Relaxed structures: Li2CO3

In Li2CO3, one Li atom in 12 was replaced by Mg or Pb. All runs used one cell of 36 atoms, in which the atoms and the lattice relaxed.

Li2CO3 (P63/mcm), relaxed in r2SCAN (our DFT code):
{"group": "P6_3/mcm", "cell": {"a": 4.587, "c": 5.295}, "sites": [["C", "2a", 0, 0, 0.25], ["Li", "4d", "1/3", "2/3", 0], ["O", "6g", 0, 0.2813, 0.25]]}

Li2CO3 (P63/mcm), relaxed in r2SCAN+D3(BJ) (our DFT code):
{"group": "P6_3/mcm", "cell": {"a": 4.561, "c": 5.253}, "sites": [["C", "2a", 0, 0, 0.25], ["Li", "4d", "1/3", "2/3", 0], ["O", "6g", 0, 0.2826, 0.75]]}

Li2CO3 (P63/mcm), relaxed in SCAN+rVV10 (VASP):
{"group": "P6_3/mcm", "cell": {"a": 4.561, "c": 5.235}, "sites": [["C", "2a", 0, 0, 0.25], ["Li", "4d", "1/3", "2/3", 0], ["O", "6g", 0, 0.2832, 0.75]]}

Mg substituting for Li in Li2CO3 (P63/mcm), 1 in 12, relaxed in r2SCAN (our DFT code):
{"group": "R32", "cell": {"a": 7.966, "c": 15.764}, "sites": [["C", "18f", 0.0001, 0.6654, 0.7497], ["Li", "3b", 0, 0, 0.5], ["Li", "6c", 0, 0, 0.1767], ["Li", "6c", 0, 0, 0.337], ["Li", "9d", 0, 0.3482, 0], ["Li", "9e", 0, 0.3314, 0.5], ["Mg", "3a", 0, 0, 0], ["O", "18f", 0.0917, 0.8533, 0.2502], ["O", "18f", 0.0932, 0.8571, 0.9184], ["O", "18f", 0.0936, 0.5713, 0.2501]]}

Mg substituting for Li in Li2CO3 (P63/mcm), 1 in 12, relaxed in PBEsol (our DFT code):
{"group": "R32", "cell": {"a": 7.977, "c": 15.738}, "sites": [["C", "18f", 0, 0.6654, 0.2497], ["Li", "3a", 0, 0, 0], ["Li", "6c", 0, 0, 0.1629], ["Li", "6c", 0, 0, 0.3232], ["Li", "9d", 0, 0.3316, 0], ["Li", "9e", 0, 0.348, 0.5], ["Mg", "3b", 0, 0, 0.5], ["O", "18f", 0.092, 0.8537, 0.7502], ["O", "18f", 0.0936, 0.8574, 0.4183], ["O", "18f", 0.0937, 0.5711, 0.7502]]}

Mg substituting for Li in Li2CO3 (P63/mcm), 1 in 12, relaxed in r2SCAN+D3(BJ) (our DFT code):
{"group": "R32", "cell": {"a": 7.924, "c": 15.634}, "sites": [["C", "18f", 0.0001, 0.6656, 0.2501], ["Li", "3b", 0, 0, 0.5], ["Li", "6c", 0, 0, 0.1761], ["Li", "6c", 0, 0, 0.3366], ["Li", "9d", 0, 0.3476, 0], ["Li", "9e", 0, 0.3317, 0.5], ["Mg", "3a", 0, 0, 0], ["O", "18f", 0.0925, 0.8544, 0.2499], ["O", "18f", 0.0941, 0.8579, 0.9182], ["O", "18f", 0.0941, 0.5709, 0.2502]]}

Mg substituting for Li in Li2CO3 (P63/mcm), 1 in 12, relaxed in HSE06 (VASP):
{"group": "R32", "cell": {"a": 7.971, "c": 15.809}, "sites": [["C", "18f", 0.0002, 0.6653, 0.2498], ["Li", "3a", 0, 0, 0], ["Li", "6c", 0, 0, 0.1623], ["Li", "6c", 0, 0, 0.3225], ["Li", "9d", 0, 0.3311, 0], ["Li", "9e", 0, 0.3484, 0.5], ["Mg", "3b", 0, 0, 0.5], ["O", "18f", 0.0916, 0.8528, 0.7499], ["O", "18f", 0.0927, 0.8566, 0.4186], ["O", "18f", 0.0935, 0.5714, 0.7501]]}
